Relaxed structures: Ti5GeSi2

In Ti5GeSi2, every Ge atom was replaced by Sn or Pb. Each began in the structure of Ti5GeSi2, and the atoms and the lattice relaxed within its symmetry.

Ti5GeSi2 (I4/mcm), relaxed in PBEsol (Quantum ESPRESSO):
{"group": "I4/mcm", "cell": {"a": 6.535, "c": 11.353}, "sites": [["Ge", "4a", 0, 0, 0.25], ["Si", "8h", 0.1317, 0.3683, 0], ["Ti", "4c", 0, 0, 0], ["Ti", "16l", 0.1631, 0.3369, 0.3495]]}

Ti5SnSi2 (I4/mcm), relaxed in PBEsol (Quantum ESPRESSO):
{"group": "I4/mcm", "cell": {"a": 6.63, "c": 11.785}, "sites": [["Si", "8h", 0.1327, 0.3673, 0], ["Sn", "4a", 0, 0, 0.25], ["Ti", "4c", 0, 0, 0], ["Ti", "16l", 0.1618, 0.3382, 0.3565]]}

Ti5PbSi2 (I4/mcm), relaxed in PBEsol (Quantum ESPRESSO):
{"group": "I4/mcm", "cell": {"a": 6.651, "c": 11.913}, "sites": [["Pb", "4a", 0, 0, 0.25], ["Si", "8h", 0.1331, 0.3669, 0], ["Ti", "4c", 0, 0, 0], ["Ti", "16l", 0.1612, 0.3388, 0.359]]}

Ti5PbSi2 (I4/mcm), held on the lattice of Ti5GeSi2, relaxed in r2SCAN (VASP):
{"group": "I4/mcm", "cell": {"a": 6.573, "c": 11.505}, "sites": [["Pb", "4a", 0, 0, 0.25], ["Si", "8h", 0.1333, 0.3667, 0], ["Ti", "4c", 0, 0, 0], ["Ti", "16l", 0.1591, 0.3409, 0.3552]]}

Ti5PbSi2 (I4/mcm), held on the lattice of Ti5GeSi2, relaxed in PBEsol (Quantum ESPRESSO):
{"group": "I4/mcm", "cell": {"a": 6.535, "c": 11.353}, "sites": [["Pb", "4a", 0, 0, 0.25], ["Si", "8h", 0.1342, 0.3658, 0], ["Ti", "4c", 0, 0, 0], ["Ti", "16l", 0.1588, 0.3412, 0.3546]]}
